Monoclinic Pd2Ni2GeSi3 from first principles

The starting structure is that of PdSi (Pnma), with 1/4 of the Si replaced by Ge and 1/2 of the Pd replaced by Ni in one ordered arrangement.

Structure relaxed by PBEsol in the program VASP. Relaxed separately: the machine-learned potential PET-OMat-S.

Computing times, on virtual CPUs of a shared server
Method | k-points | One run
PBEsol (VASP) | 8×12×7 | 2.3 min on 8 CPUs
rSCAN (VASP) | 8×12×7 | 7.4 min on 8 CPUs
PET-OMat-S | n/a | under 1 s on 1 CPU
One run is the wall time to compute the 8-atom cell from scratch, at fixed geometry with those k-points, plus any analysis of its bands, orbitals and charges, which differs between methods.

The density of states is a broadened average over interpolated bands, and can be 20% or more from the value at the Fermi level itself. The properties listed below are for a state with no moment on Ni.

The crystal is monoclinic (Pm). Its primitive cell in extended XYZ format, in Å:
8
Lattice="0 5.401 0 3.4205 0 0 0 0.0034 -5.8831" pbc="T T T"
Si 1.71 1.685 -5.388
Si 0 0.989 -2.499
Si 1.71 4.48 -3.43
Ni 1.71 2.646 -1.856
Ni 0 0.051 -4.719
Ge 0 3.615 -0.509
Pd 0 2.756 -4.014
Pd 1.71 5.396 -1.117

Formation energy (eV/atom): PBEsol gives −0.516, PET-OMat-S gives −0.416
Volume per atom (Å³): PBEsol gives 13.59, PET-OMat-S gives 14.05
Bulk modulus (GPa): PET-OMat-S gives 142
Density of states at E_F (states/eV per atom): PBEsol gives 0.30

It has no band gap in PBEsol.

At 0 K, PET-OMat-S finds no imaginary vibration in a supercell of 16 atoms.